Relaxed structures: Al4PAs2Sb

Films of Al4PAs2Sb with (11-20) faces were cut to different thicknesses. Each has the bulk's composition, and bare surfaces. Indices refer to the conventional cell of the ordered crystal (R3m). The in-plane lattice was held at the bulk's, and all atoms relaxed.

Al4PAs2Sb (R3m), relaxed in PBE (VASP):
{"group": "R3m", "cell": {"a": 4.098, "c": 40.268}, "sites": [["Al", "3a", 0, 0, 0.0004], ["Al", "3a", 0, 0, 0.2519], ["Al", "3a", 0, 0, 0.5035], ["Al", "3a", 0, 0, 0.7437], ["As", "3a", 0, 0, 0.1902], ["As", "3a", 0, 0, 0.9387], ["P", "3a", 0, 0, 0.6845], ["Sb", "3a", 0, 0, 0.437]]}

The (11-20) surface of Al4PAs2Sb (R3m), 4.1 Å film, relaxed in PBE (VASP):
16
Lattice="13.6296 -0.0007 0 -1.2315 6.9895 0 0 0 15.0485" pbc="T T F"
Sb 9.219 0.158 5.989
As 5.417 2.028 6.298
As 1.736 3.769 6.314
P 11.728 5.413 6.51
Al 6.83 0.236 7.23
Al 3.163 2.015 7.274
Al -0.506 3.704 7.306
Al 9.522 5.391 7.309
Al 0.109 0.209 7.743
Al 10.138 1.896 7.74
Al 6.215 3.731 7.819
Al 2.547 5.51 7.775
P 12.344 1.918 8.538
As 2.352 0.274 8.735
As 4.801 5.523 8.75
Sb 8.603 3.653 9.059

The (11-20) surface of Al4PAs2Sb (R3m), 6.1 Å film, relaxed in PBE (VASP):
24
Lattice="13.6296 -0.0007 0 -1.2315 6.9895 0 0 0 17.0971" pbc="T T F"
Sb 9.35 0.521 6.041
As 5.473 2.189 6.288
As 1.813 3.942 6.317
P 11.884 5.644 6.46
Al 9.583 5.448 6.823
Al 6.81 0.216 6.9
Al 3.124 1.961 6.937
Al -0.528 3.705 7.009
As 2.359 0.251 8.549
Al 10.027 1.436 8.549
P 12.39 1.989 8.549
Al 5.918 3.213 8.549
Sb 8.586 3.693 8.549
Al 2.323 5.017 8.549
As 4.81 5.495 8.549
Al 12.293 6.782 8.549
Al -0.528 3.705 10.088
Al 6.81 0.216 10.197
Al 3.124 1.961 10.16
Al 9.583 5.448 10.274
P 11.884 5.644 10.637
As 5.473 2.189 10.809
As 1.813 3.942 10.78
Sb 9.35 0.521 11.056

The (11-20) surface of Al4PAs2Sb (R3m), 8.2 Å film, relaxed in PBE (VASP):
32
Lattice="13.6296 -0.0007 0 -1.2315 6.9895 0 0 0 19.1456" pbc="T T F"
Sb 9.34 0.498 5.886
As 5.465 2.192 6.313
As 1.81 3.935 6.302
P 11.899 5.657 6.524
Al 9.591 5.538 6.907
Al 6.871 0.284 6.987
Al 3.139 2.019 7.083
Al -0.48 3.754 7.152
Al 10.059 1.556 8.275
Al 2.374 5.114 8.412
Al 5.988 3.331 8.453
Al 12.308 6.855 8.527
P 12.399 2.038 8.596
Sb 8.643 3.778 8.618
As 4.832 5.562 8.57
As 2.377 0.304 8.656
Sb 9.258 0.283 10.528
As 1.762 3.799 10.49
P 11.783 5.533 10.55
As 5.448 2.067 10.575
Al 12.924 3.361 10.618
Al 2.99 1.62 10.734
Al 5.372 6.825 10.692
Al 9.444 5.051 10.87
Al 0.136 0.259 11.994
Al 2.524 5.514 12.062
Al 10.206 2.044 12.239
Al 6.255 3.779 12.158
P 12.514 2.162 12.622
As 2.426 0.44 12.844
As 4.849 5.687 12.832
Sb 8.724 3.993 13.26

The (11-20) surface of Al4PAs2Sb (R3m), 10.2 Å film, relaxed in PBE (VASP):
40
Lattice="13.6296 -0.0007 0 -1.2315 6.9895 0 0 0 21.1942" pbc="T T F"
Sb 9.356 0.57 5.909
As 5.476 2.216 6.318
As 1.825 3.967 6.357
P 11.934 5.693 6.548
Al 9.617 5.578 6.814
Al 6.876 0.304 6.973
Al 3.154 2.032 7.062
Al -0.469 3.78 7.175
Al 10.068 1.587 8.329
Sb 8.635 3.799 8.448
Al 5.991 3.343 8.474
Al 2.372 5.12 8.494
As 4.835 5.566 8.546
As 2.378 0.308 8.601
P 12.412 2.05 8.619
Al 12.325 6.869 8.578
Sb 9.296 0.367 10.597
Al 3 1.658 10.597
As 5.454 2.109 10.597
Al 12.921 3.383 10.597
As 1.776 3.856 10.597
Al 9.482 5.125 10.597
P 11.831 5.59 10.597
Al 5.407 6.877 10.597
As 2.378 0.308 12.594
P 12.412 2.05 12.575
As 4.835 5.566 12.648
Al 12.325 6.869 12.616
Al 5.991 3.343 12.72
Sb 8.635 3.799 12.747
Al 2.372 5.12 12.7
Al 10.068 1.587 12.865
Al -0.469 3.78 14.019
Al 3.154 2.032 14.132
Al 6.876 0.304 14.221
Al 9.617 5.578 14.38
P 11.934 5.693 14.646
As 1.825 3.967 14.837
As 5.476 2.216 14.876
Sb 9.356 0.57 15.285
